Relaxed structures: Cd4SeTe3

In Cd4SeTe3, a fraction x of the Te atoms was replaced by S. Every composition used one cell of 8 atoms with 3 of these sites, and the atoms and the lattice relaxed.

Cd4SeTe3 (Amm2), relaxed in LDA (CP2K):
{"group": "Amm2", "cell": {"a": 4.497, "b": 8.986, "c": 12.666}, "sites": [["Cd", "2a", 0, 0, 0.5089], ["Cd", "2a", 0, 0, 0.9998], ["Cd", "4e", 0.5, 0.2389, 0.7456], ["Se", "2b", 0.5, 0, 0.6237], ["Te", "2b", 0.5, 0, 0.1267], ["Te", "4d", 0, 0.2483, 0.3749]]}

Cd4SeTe2S (Pm), relaxed in r2SCAN (VASP):
{"group": "Pm", "cell": {"a": 7.692, "b": 4.446, "c": 7.699, "beta": 109.35}, "sites": [["Cd", "1a", 0.009, 0, 0.0252], ["Cd", "1a", 0.4848, 0, 0.4809], ["Cd", "1b", 0.0016, 0.5, 0.4796], ["Cd", "1b", 0.5051, 0.5, 0.0166], ["S", "1a", 0.125, 0, 0.3774], ["Se", "1b", 0.6273, 0.5, 0.3796], ["Te", "1a", 0.6248, 0, 0.8704], ["Te", "1b", 0.1224, 0.5, 0.8703]]}

Cd4SeTe2S (Pm), relaxed in LDA (CP2K):
{"group": "Pm", "cell": {"a": 7.564, "b": 4.377, "c": 7.583, "beta": 109.28}, "sites": [["Cd", "1a", 0.0091, 0, 0.026], ["Cd", "1a", 0.4849, 0, 0.4801], ["Cd", "1b", 0.0015, 0.5, 0.4789], ["Cd", "1b", 0.5052, 0.5, 0.0176], ["S", "1a", 0.1252, 0, 0.3777], ["Se", "1b", 0.6277, 0.5, 0.38], ["Te", "1a", 0.6245, 0, 0.8699], ["Te", "1b", 0.122, 0.5, 0.8698]]}
